Relaxed structures: GeSiO4

Biaxial strain was applied to GeSiO4 in the (001) plane. Positive strain is tensile. The atoms and the rest of the lattice relaxed, so that the only stress is the imposed one.

GeSiO4 (P-421m), -1% biaxial strain in the (001) plane, relaxed in PBEsol (VASP):
{"group": "P-42_1m", "cell": {"a": 4.262, "c": 5.614}, "sites": [["Ge", "2c", 0, 0.5, 0.1292], ["O", "4e", 0.19, 0.69, 0.8634], ["O", "4e", 0.1992, 0.6992, 0.3865], ["Si", "2c", 0, 0.5, 0.6204]]}

GeSiO4 (P-421m), +1% biaxial strain in the (001) plane, relaxed in PBEsol (VASP):
{"group": "P-42_1m", "cell": {"a": 4.348, "c": 5.55}, "sites": [["Ge", "2c", 0, 0.5, 0.1288], ["O", "4e", 0.1887, 0.6887, 0.8633], ["O", "4e", 0.1971, 0.6971, 0.3866], ["Si", "2c", 0, 0.5, 0.6208]]}

GeSiO4 (P-421m), +2% biaxial strain in the (001) plane, relaxed in PBEsol (VASP):
{"group": "P-42_1m", "cell": {"a": 4.391, "c": 5.522}, "sites": [["Ge", "2c", 0, 0.5, 0.1287], ["O", "4e", 0.1879, 0.6879, 0.8632], ["O", "4e", 0.1958, 0.6958, 0.3867], ["Si", "2c", 0, 0.5, 0.621]]}

GeSiO4 (P-421m), +2% biaxial strain in the (001) plane, other dimensions held, relaxed in PBEsol (VASP):
{"group": "P-42_1m", "cell": {"a": 4.391, "c": 5.581}, "sites": [["Ge", "2c", 0, 0.5, 0.1288], ["O", "4e", 0.1877, 0.6877, 0.8632], ["O", "4e", 0.1957, 0.6957, 0.3867], ["Si", "2c", 0, 0.5, 0.6209]]}
